Relaxed structures: BaTaPO2

In BaTaPO2, every Ta atom was replaced by Nb or Sb. Each began in the structure of BaTaPO2, and the atoms and the lattice relaxed within its symmetry.

BaNbPO2 (P4/mmm), unstable to distortion according to a learned potential, relaxed in PBEsol (VASP):
{"group": "P4/mmm", "cell": {"a": 4.149, "c": 4.911}, "sites": [["Ba", "1a", 0, 0, 0], ["Nb", "1d", 0.5, 0.5, 0.5], ["O", "2e", 0, 0.5, 0.5], ["P", "1c", 0.5, 0.5, 0]]}

BaSbPO2 (P4/mmm), unstable to distortion according to a learned potential, relaxed in PBEsol (VASP):
{"group": "P4/mmm", "cell": {"a": 4.269, "c": 4.981}, "sites": [["Ba", "1a", 0, 0, 0], ["O", "2e", 0, 0.5, 0.5], ["P", "1c", 0.5, 0.5, 0], ["Sb", "1d", 0.5, 0.5, 0.5]]}
